Relaxed structures: Nb2MoCu

In Nb2MoCu, every Cu atom was replaced by Ni, Zn or Pt. Each began in the structure of Nb2MoCu, and the atoms and the lattice relaxed within its symmetry.

Nb2MoCu (P4/mmm), relaxed in AM05 (VASP):
{"group": "P4/mmm", "cell": {"a": 3.239, "c": 5.946}, "sites": [["Cu", "1d", 0.5, 0.5, 0.5], ["Mo", "1c", 0.5, 0.5, 0], ["Nb", "2g", 0, 0, 0.2526]]}

Nb2MoCu (P4/mmm), relaxed in r2SCAN-L (VASP):
{"group": "P4/mmm", "cell": {"a": 3.268, "c": 6.008}, "sites": [["Cu", "1d", 0.5, 0.5, 0.5], ["Mo", "1c", 0.5, 0.5, 0], ["Nb", "2g", 0, 0, 0.2524]]}

Nb2MoNi (P4/mmm), relaxed in AM05 (VASP):
{"group": "P4/mmm", "cell": {"a": 3.203, "c": 5.955}, "sites": [["Mo", "1c", 0.5, 0.5, 0], ["Nb", "2g", 0, 0, 0.2552], ["Ni", "1d", 0.5, 0.5, 0.5]]}

Nb2MoNi (P4/mmm), relaxed in r2SCAN-L (VASP):
{"group": "P4/mmm", "cell": {"a": 3.23, "c": 6.017}, "sites": [["Mo", "1c", 0.5, 0.5, 0], ["Nb", "2g", 0, 0, 0.2553], ["Ni", "1d", 0.5, 0.5, 0.5]]}

Nb2MoZn (P4/mmm), relaxed in AM05 (VASP):
{"group": "P4/mmm", "cell": {"a": 3.261, "c": 6.05}, "sites": [["Mo", "1c", 0.5, 0.5, 0], ["Nb", "2g", 0, 0, 0.2476], ["Zn", "1d", 0.5, 0.5, 0.5]]}

Nb2MoZn (P4/mmm), relaxed in r2SCAN-L (VASP):
{"group": "P4/mmm", "cell": {"a": 3.292, "c": 6.101}, "sites": [["Mo", "1c", 0.5, 0.5, 0], ["Nb", "2g", 0, 0, 0.248], ["Zn", "1d", 0.5, 0.5, 0.5]]}

Nb2MoPt (P4/mmm), unstable to distortion according to a learned potential, relaxed in AM05 (VASP):
{"group": "P4/mmm", "cell": {"a": 3.258, "c": 6.179}, "sites": [["Mo", "1c", 0.5, 0.5, 0], ["Nb", "2g", 0, 0, 0.2412], ["Pt", "1d", 0.5, 0.5, 0.5]]}

Nb2MoPt (P4/mmm), unstable to distortion according to a learned potential, relaxed in r2SCAN-L (VASP):
{"group": "P4/mmm", "cell": {"a": 3.285, "c": 6.257}, "sites": [["Mo", "1c", 0.5, 0.5, 0], ["Nb", "2g", 0, 0, 0.2402], ["Pt", "1d", 0.5, 0.5, 0.5]]}

Nb2MoPt (P4/mmm), held on the lattice of Nb2MoCu, relaxed in r2SCAN (our DFT code):
{"group": "P4/mmm", "cell": {"a": 3.257, "c": 5.985}, "sites": [["Mo", "1c", 0.5, 0.5, 0], ["Nb", "2g", 0, 0, 0.2435], ["Pt", "1d", 0.5, 0.5, 0.5]]}

Nb2MoPt (P4/mmm), held on the lattice of Nb2MoCu, relaxed in PBEsol (our DFT code):
{"group": "P4/mmm", "cell": {"a": 3.236, "c": 5.928}, "sites": [["Mo", "1c", 0.5, 0.5, 0], ["Nb", "2g", 0, 0, 0.2439], ["Pt", "1d", 0.5, 0.5, 0.5]]}

Nb2MoPt (P4/mmm), held on the lattice of Nb2MoCu, relaxed in AM05 (VASP):
{"group": "P4/mmm", "cell": {"a": 3.239, "c": 5.947}, "sites": [["Mo", "1c", 0.5, 0.5, 0], ["Nb", "2g", 0, 0, 0.2439], ["Pt", "1d", 0.5, 0.5, 0.5]]}

Nb2MoPt (P4/mmm), held on the lattice of Nb2MoCu, relaxed in r2SCAN-L (VASP):
{"group": "P4/mmm", "cell": {"a": 3.268, "c": 6.008}, "sites": [["Mo", "1c", 0.5, 0.5, 0], ["Nb", "2g", 0, 0, 0.2432], ["Pt", "1d", 0.5, 0.5, 0.5]]}
